Relaxed structures: CoTi

Films of CoTi with (110) faces were cut to different thicknesses. Each has the bulk's composition, and bare surfaces. The in-plane lattice was held at the bulk's, and all atoms relaxed.

CoTi (Pm-3m), relaxed in PBEsol (Quantum ESPRESSO) (doubtful):
{"group": "Pm-3m", "cell": {"a": 2.932}, "sites": [["Co", "1a", 0, 0, 0], ["Ti", "1b", 0.5, 0.5, 0.5]]}

CoTi (Pm-3m), relaxed in LDA (CP2K) (doubtful):
{"group": "Pm-3m", "cell": {"a": 2.902}, "sites": [["Co", "1a", 0, 0, 0], ["Ti", "1b", 0.5, 0.5, 0.5]]}

The (110) surface of CoTi (Pm-3m), 6.2 Å film, relaxed in PBEsol (Quantum ESPRESSO) (doubtful):
6
Lattice="2.9313 0 0 0 4.1455 0 0 0 17.15" pbc="T T F"
Ti 1.466 0 6.434
Co 0 2.073 6.708
Co 0 0 8.575
Ti 1.466 2.073 8.575
Co 0 2.073 10.442
Ti 1.466 0 10.716

The (110) surface of CoTi (Pm-3m), 6.2 Å film, relaxed in LDA (CP2K) (doubtful):
6
Lattice="2.9021 0 0 0 4.1042 0 0 0 17.15" pbc="T T F"
Ti 1.451 0 6.454
Co 0 2.052 6.729
Co 0 0 8.575
Ti 1.451 2.052 8.575
Co 0 2.052 10.421
Ti 1.451 0 10.696

The (110) surface of CoTi (Pm-3m), 8.3 Å film, relaxed in PBEsol (Quantum ESPRESSO) (doubtful):
8
Lattice="2.9313 0 0 0 4.1455 0 0 0 19.225" pbc="T T F"
Ti 1.466 0 6.438
Co 0 2.073 6.74
Co 0 0 8.536
Ti 1.466 2.073 8.57
Ti 1.466 0 10.655
Co 0 2.073 10.689
Co 0 0 12.485
Ti 1.466 2.073 12.787

The (110) surface of CoTi (Pm-3m), 8.3 Å film, relaxed in LDA (CP2K) (doubtful):
8
Lattice="2.9021 0 0 0 4.1042 0 0 0 19.225" pbc="T T F"
Ti 1.451 0 6.465
Co 0 2.052 6.767
Co 0 0 8.545
Ti 1.451 2.052 8.58
Ti 1.451 0 10.646
Co 0 2.052 10.68
Co 0 0 12.458
Ti 1.451 2.052 12.76

The (110) surface of CoTi (Pm-3m), 12.5 Å film, relaxed in PBEsol (Quantum ESPRESSO) (doubtful):
12
Lattice="2.9313 0 0 0 4.1455 0 0 0 23.3751" pbc="T T F"
Ti 1.466 0 6.454
Co 0 2.073 6.747
Co 0 0 8.557
Ti 1.466 2.073 8.58
Ti 1.466 0 10.654
Co 0 2.073 10.667
Co 0 0 12.709
Ti 1.466 2.073 12.721
Ti 1.466 0 14.795
Co 0 2.073 14.818
Co 0 0 16.629
Ti 1.466 2.073 16.921

The (110) surface of CoTi (Pm-3m), 12.5 Å film, relaxed in LDA (CP2K) (doubtful):
12
Lattice="2.9021 0 0 0 4.1042 0 0 0 23.3751" pbc="T T F"
Ti 1.451 0 6.501
Co 0 2.052 6.793
Co 0 0 8.586
Ti 1.451 2.052 8.61
Ti 1.451 0 10.665
Co 0 2.052 10.675
Co 0 0 12.7
Ti 1.451 2.052 12.71
Ti 1.451 0 14.765
Co 0 2.052 14.789
Co 0 0 16.582
Ti 1.451 2.052 16.874
